Relaxed structures: NbMo2

Films of NbMo2 with (100) faces were cut to different thicknesses. Each has the bulk's composition, and bare surfaces. The in-plane lattice was held at the bulk's, and all atoms relaxed.

The (100) surface of NbMo2 (Fmmm), 4.8 Å film, relaxed in PBE (VASP):
9
Lattice="7.1411 0.0002 0 -1.4556 4.3207 0 0 0 16.1995" pbc="T T F"
Nb -0.728 2.16 6.566
Mo 2.455 0.827 6.754
Mo 3.231 3.494 6.754
Nb 0 0 8.1
Mo 4.467 1.505 8.1
Mo 1.219 2.816 8.1
Mo 2.455 0.827 9.446
Mo 3.231 3.494 9.446
Nb -0.728 2.16 9.633

The (100) surface of NbMo2 (Fmmm), 8.0 Å film, relaxed in PBE (VASP):
15
Lattice="7.1411 0.0002 0 -1.4556 4.3207 0 0 0 19.3989" pbc="T T F"
Nb -0.728 2.16 6.545
Mo 2.426 0.817 6.648
Mo 3.259 3.504 6.648
Nb 0 0 8.045
Mo 4.297 1.448 8.098
Mo 1.389 2.873 8.098
Mo 2.18 0.734 9.699
Nb -0.728 2.16 9.699
Mo 3.506 3.587 9.699
Mo 4.297 1.448 11.301
Mo 1.389 2.873 11.301
Nb 0 0 11.354
Mo 2.426 0.817 12.751
Mo 3.259 3.504 12.751
Nb -0.728 2.16 12.854
